Cubic Hg2CuSn from first principles

Hg2CuSn was built from Rh2CuSn (Fm-3m) by replacing Rh by Hg.

PBE: plane-wave DFT (VASP), gave the structure
PET-OMat-S: machine-learned potential, relaxed for itself

Computing times, on virtual CPUs of a shared server
Method | k-points | One run
PBE (VASP) | 10×10×10 | not given
r2SCAN (GPAW) | 10×10×10 | 3 min on 4 CPUs
PET-OMat-S | n/a | under 1 s on 1 CPU
One run is the wall time to compute the 4-atom cell from scratch, at fixed geometry with those k-points, plus any analysis of its bands, orbitals and charges, which differs between methods.

A machine-learned potential finds that this structure, once disturbed, distorts and gains at least 167 meV per atom. The plasma energy is the unscreened one, from the bands' slopes on the Fermi surface, which was sampled on a fine grid of its own, and not on the k-mesh. It is not the plasmon's energy, which is shifted by transitions between bands. Among metals that have been measured, Drude fits to optical data mostly come within 10% of such values for simple and noble metals. They are up to about 40% lower for transition metals and their compounds, and lower still for strongly correlated ones. Spin-orbit coupling can matter with Hg: in tests on metals with 5d elements, it lowered the plasma energy by 5% typically and 17% at most. The product ρλ of resistivity and mean free path follows from the Fermi surface alone, which was sampled on a fine grid of its own, and not on the k-mesh. It assumes one mean free path λ for all electrons, and gives neither ρ nor λ by itself. The smaller it is, the less resistivity a thin film's or wire's surfaces add. As a guide to real films it is rough: among metals that have been measured, fits to resistivity against thickness match it for some, and are larger for most, at times tenfold. Spin-orbit coupling can matter with Hg: in tests on W and Pt, it raised ρλ by 10 to 25%.

The crystal is cubic (Fm-3m). Its primitive cell in extended XYZ format, in Å:
4
Lattice="0 3.549 3.549 3.549 0 3.549 3.549 3.549 0" pbc="T T T"
Cu 0 0 0
Hg 1.774 1.774 1.774
Hg 5.323 5.323 5.323
Sn 3.549 3.549 3.549

Method | Formation energy (eV/atom) | Volume per atom (Å³) | Drude plasma energy (mean over directions), in eV | Resistivity times mean free path, ρλ (mean over directions), in 10⁻¹⁶ Ω m²
PBE | 0.290 | 22.35 | 8.87 | 7.8
PET-OMat-S | 0.288 | 22.38 | n/a | n/a

It has no band gap in PBE. PBEsol in the program Quantum ESPRESSO disagrees on the volume per atom, giving 20.68 Å³.

At 0 K, PBE finds it unstable, with imaginary vibration at the zone centre (down to 53i cm⁻¹). In PBE it is unstable against its elements.